Crystal record: CdV2Te4 (C2/m)

This crystal was modelled from MgV2Se4 (C2/m) by replacing Se by Te, then replacing Mg by Cd.

How was it computed?
r2SCAN: meta-GGA DFT (our DFT code), gave the structure
HSE06: hybrid DFT (our DFT code), relaxed for itself
PBEsol: plane-wave DFT (our DFT code), relaxed for itself

Computing times, on virtual CPUs of a shared AMD EPYC server
Method | k-points | One run
r2SCAN (our DFT code) | 9×6×9 | 4 min on 4 CPUs
PBEsol (our DFT code) | 9×6×9 | 2.1 min on 2 CPUs
r2SCAN+rVV10 (our DFT code) | 9×6×9 | 3.3 min on 2 CPUs
HSE06 (our DFT code) | 9×6×9 | 1.9 min on 16 CPUs
HSE12 (our DFT code) | 9×6×9 | 8.2 min on 16 CPUs
PBEsol+DMFT (w2dynamics) | 8×6×8 | not given
One run is the wall time to compute the 7-atom cell from scratch, at fixed geometry with those k-points, plus any analysis of its bands, orbitals and charges, which differs between methods. DMFT's k-points and times are for primitive cells, which can have fewer atoms, and one run covers its bands and all the iterations of its loop.

r2SCAN tends to overstate a metal's moments. HSE06 tends to make a metal's bands too wide and its moments too large, so a GGA is often nearer to measurement. The density of states is a broadened average over interpolated bands, and can be 20% or more from the value at the Fermi level itself. Bulk CdV2Te4 was computed with parallel spins. At its relaxed geometry under PBEsol, the lower of two antiparallel starts ends within 15 meV per magnetic atom, so the true order is left open.

Where are the atoms?
The crystal is monoclinic (C2/m). Its primitive cell in fractional coordinates:
a, b, c = 4.034, 6.768, 7.79 Å; α, β, γ = 113.81°, 105.01°, 90°
Cd 0 0 0
V 0.2527 0.2974 0.5055
V 0.7473 0.7026 0.4945
Te 0.1227 0.4749 0.2455
Te 0.8773 0.5251 0.7545
Te 0.3513 0.0112 0.7025
Te 0.6487 0.9888 0.2975

What is known of its stability?
At 0 K, r2SCAN finds no imaginary vibration at the zone centre, though the machine-learned potential MACE-MPA-0 finds a vibration that is very soft or unstable.

What does the calculation predict?
Formation energy (eV/atom): r2SCAN gives −0.506, HSE06 gives −0.649, PBEsol gives −0.264
Spin moment per atom (μB): r2SCAN gives 0.57, HSE06 gives 0.58, PBEsol gives 0.57
Volume per atom (Å³): r2SCAN gives 26.66, HSE06 gives 26.43, PBEsol gives 25.13
Density of states at E_F (states/eV per atom): r2SCAN gives 0.16, HSE06 gives 0.09, PBEsol gives 0.29

It has no band gap in r2SCAN. It has none in HSE06 or HSE12 either. VdW-DF2 in the program VASP disagrees on the volume per atom, giving 29.83 Å³. LDA in the program VASP disagrees on the density of states at E_F, giving 0.50 states/eV per atom. Dynamical mean-field theory (PBEsol+DMFT in w2dynamics; U = 4.9 eV and J = 0.64 eV on V d; a static U of 2 eV on Te p) describes the paramagnet at 600 K. Such results depend on U and J, and some true Mott insulators stay metals. The paramagnet is a bad metal, in which d electrons of V scatter too strongly to form quasiparticles, so it has no mass enhancement. It has unscreened d moments of up to 2.3 μB.